Relaxed structures: Ba2NbTiO6

Shear strain was applied to Ba2NbTiO6 between [100] and [001]. The strain is the decrease of the right angle between them, in hundredths of a radian. Indices refer to the conventional cell of the ordered crystal (P4/mmm). On the cubic axes of the simpler crystal in which Ti and Nb aren't told apart, [001] is of the type <100> and [100] is of the type <110>. Only the atoms relaxed in the strained cells.

Ba2NbTiO6 (P4/mmm), relaxed in PBEsol (our DFT code):
{"group": "P4/mmm", "cell": {"a": 5.686, "c": 4.033}, "sites": [["Ba", "2e", 0, 0.5, 0.5], ["Nb", "1a", 0, 0, 0], ["O", "1b", 0, 0, 0.5], ["O", "1d", 0.5, 0.5, 0.5], ["O", "4j", 0.2504, 0.2504, 0], ["Ti", "1c", 0.5, 0.5, 0]]}

Ba2NbTiO6 (P4/mmm), relaxed in LDA (SIESTA):
{"group": "P4/mmm", "cell": {"a": 5.652, "c": 4.009}, "sites": [["Ba", "2e", 0, 0.5, 0.5], ["Nb", "1a", 0, 0, 0], ["O", "1b", 0, 0, 0.5], ["O", "1d", 0.5, 0.5, 0.5], ["O", "4j", 0.251, 0.251, 0], ["Ti", "1c", 0.5, 0.5, 0]]}

Ba2NbTiO6 (P4/mmm), +2.25% shear strain between [100] and [001], relaxed in PBEsol (our DFT code):
{"group": "P2/m", "cell": {"a": 4.033, "b": 5.686, "c": 5.686, "beta": 91.29}, "sites": [["Ba", "1d", 0.5, 0, 0], ["Ba", "1h", 0.5, 0.5, 0.5], ["Nb", "1c", 0, 0, 0.5], ["O", "1e", 0.5, 0.5, 0], ["O", "1g", 0.5, 0, 0.5], ["O", "4o", 0.0001, 0.2504, 0.2496], ["Ti", "1b", 0, 0.5, 0]]}

Ba2NbTiO6 (P4/mmm), +2.25% shear strain between [100] and [001], relaxed in LDA (SIESTA):
{"group": "P2/m", "cell": {"a": 4.01, "b": 5.652, "c": 5.652, "beta": 91.29}, "sites": [["Ba", "1d", 0.5, 0, 0], ["Ba", "1h", 0.5, 0.5, 0.5], ["Nb", "1c", 0, 0, 0.5], ["O", "1e", 0.5, 0.5, 0], ["O", "1g", 0.5, 0, 0.5], ["O", "4o", 0.0002, 0.251, 0.249], ["Ti", "1b", 0, 0.5, 0]]}

Ba2NbTiO6 (P4/mmm), +4.5% shear strain between [100] and [001], relaxed in PBEsol (our DFT code):
{"group": "P2/m", "cell": {"a": 4.034, "b": 5.686, "c": 5.687, "beta": 92.58}, "sites": [["Ba", "1d", 0.5, 0, 0], ["Ba", "1h", 0.5, 0.5, 0.5], ["Nb", "1c", 0, 0, 0.5], ["O", "1e", 0.5, 0.5, 0], ["O", "1g", 0.5, 0, 0.5], ["O", "4o", 0.0002, 0.2504, 0.2496], ["Ti", "1b", 0, 0.5, 0]]}

Ba2NbTiO6 (P4/mmm), +4.5% shear strain between [100] and [001], relaxed in LDA (SIESTA):
{"group": "P2/m", "cell": {"a": 4.011, "b": 5.652, "c": 5.653, "beta": 92.58}, "sites": [["Ba", "1d", 0.5, 0, 0], ["Ba", "1h", 0.5, 0.5, 0.5], ["Nb", "1c", 0, 0, 0.5], ["O", "1e", 0.5, 0.5, 0], ["O", "1g", 0.5, 0, 0.5], ["O", "4o", 0.0003, 0.251, 0.249], ["Ti", "1b", 0, 0.5, 0]]}

Ba2NbTiO6 (P4/mmm), +6.75% shear strain between [100] and [001], relaxed in PBEsol (our DFT code):
{"group": "P2/m", "cell": {"a": 4.035, "b": 5.686, "c": 5.689, "beta": 93.87}, "sites": [["Ba", "1d", 0.5, 0, 0], ["Ba", "1h", 0.5, 0.5, 0.5], ["Nb", "1c", 0, 0, 0.5], ["O", "1e", 0.5, 0.5, 0], ["O", "1g", 0.5, 0, 0.5], ["O", "4o", 0.0002, 0.2504, 0.2497], ["Ti", "1b", 0, 0.5, 0]]}

Ba2NbTiO6 (P4/mmm), +6.75% shear strain between [100] and [001], relaxed in r2SCAN (VASP):
{"group": "P2/m", "cell": {"a": 4.062, "b": 5.726, "c": 5.73, "beta": 93.87}, "sites": [["Ba", "1d", 0.5, 0, 0], ["Ba", "1h", 0.5, 0.5, 0.5], ["Nb", "1c", 0, 0, 0.5], ["O", "1e", 0.5, 0.5, 0], ["O", "1g", 0.5, 0, 0.5], ["O", "4o", 0.0001, 0.2498, 0.2503], ["Ti", "1b", 0, 0.5, 0]]}

Ba2NbTiO6 (P4/mmm), +6.75% shear strain between [100] and [001], relaxed in LDA (SIESTA):
{"group": "P2/m", "cell": {"a": 4.012, "b": 5.652, "c": 5.655, "beta": 93.87}, "sites": [["Ba", "1d", 0.5, 0, 0], ["Ba", "1h", 0.5, 0.5, 0.5], ["Nb", "1c", 0, 0, 0.5], ["O", "1e", 0.5, 0.5, 0], ["O", "1g", 0.5, 0, 0.5], ["O", "4o", 0.0005, 0.251, 0.249], ["Ti", "1b", 0, 0.5, 0]]}
